Relaxed structures: CdTeMoO6

In a sheet of CdTeMoO6, every Te atom was replaced by S, Se or W. Each began in the structure of CdTeMoO6, and the atoms and the in-plane lattice relaxed within its symmetry.

A sheet of CdSMoO6, unstable to distortion according to a learned potential, relaxed in PBEsol (Quantum ESPRESSO):
18
Lattice="5.1496 0 0 0 5.1496 0 0 0 20.0702" pbc="T T F"
O 1.615 0.96 6.178
O 3.534 4.19 6.178
Mo 2.575 0 7.192
S 0 2.575 8.003
O 3.706 1.131 8.22
O 1.444 4.019 8.22
O 0.875 1.7 8.907
O 4.275 3.449 8.907
Cd 0 0 10.035
Cd 2.575 2.575 10.035
O 3.449 0.875 11.163
O 1.7 4.275 11.163
O 1.131 1.444 11.85
O 4.019 3.706 11.85
S 2.575 0 12.067
Mo 0 2.575 12.878
O 4.19 1.615 13.892
O 0.96 3.534 13.892
